Computed properties of YIn2Ga2 (I4/mmm)

This crystal was derived from YZn2Ga2 (I4/mmm) by replacing Zn by In.

How was it computed?
Structure relaxed by PBEsol in a DFT program. Relaxed separately: the hybrid HSE06.

Computing times, on virtual CPUs of a shared AMD EPYC server
Method | k-points | One run
PBEsol | 10×10×10 | 31 s on 1 CPU
r2SCAN | 10×10×10 | 86 s on 2 CPUs
HSE06 | 8×8×8 | 54 s on 6 CPUs
One run is the wall time to compute the 5-atom cell from scratch, at fixed geometry with those k-points, plus any analysis of its bands, orbitals and charges, which differs between methods.

A machine-learned potential finds that this structure, once disturbed, distorts and gains at least 130 meV per atom. The plasma energy is the unscreened one, from the bands' slopes on the Fermi surface, which was sampled on a fine grid of its own, and not on the k-mesh. It is not the plasmon's energy, which is shifted by transitions between bands. Among metals that have been measured, Drude fits to optical data mostly come within 10% of such values for simple and noble metals. They are up to about 40% lower for transition metals and their compounds, and lower still for strongly correlated ones. The mean over directions is a root mean square, and can be far from the value in any one direction: here the values in the basal plane and along c differ by a factor of up to 1.6. The product ρλ of resistivity and mean free path follows from the Fermi surface alone, which was sampled on a fine grid of its own, and not on the k-mesh. It assumes one mean free path λ for all electrons, and gives neither ρ nor λ by itself. The smaller it is, the less resistivity a thin film's or wire's surfaces add. As a guide to real films it is rough: among metals that have been measured, fits to resistivity against thickness match it for some, and are larger for most, at times tenfold. The mean over directions is a harmonic one, and can be far from the value in any one direction: here the values in the basal plane and along c differ by a factor of up to 2.1. HSE06 tends to make a metal's bands too wide and its moments too large, so a GGA is often nearer to measurement.

What does the calculation predict?
Property | PBEsol | HSE06
Formation energy (eV/atom) | −0.132 | −0.151
Volume per atom (Å³) | 23.25 | 24.03
Drude plasma energy (mean over directions), in eV | 5.97 | n/a
Resistivity times mean free path, ρλ (mean over directions), in 10⁻¹⁶ Ω m² | 13.8 | n/a

It has no band gap in PBEsol. It has none in HSE06 either. The machine-learned potential MACE-MPA-0 has no result, as it relaxes the crystal to another structure.

What is known of its stability?
At 0 K, PBEsol finds it unstable, with imaginary vibration at the zone centre (down to 51i cm⁻¹).

Where are the atoms?
{"space_group": "I4/mmm (No. 139)", "abc_angstrom": [4.761, 4.761, 10.256], "angles": [90, 90, 90], "sites": [["In", "4e", 0, 0, 0.3697], ["Ga", "4d", 0, 0.5, 0.25], ["Y", "2a", 0, 0, 0]]}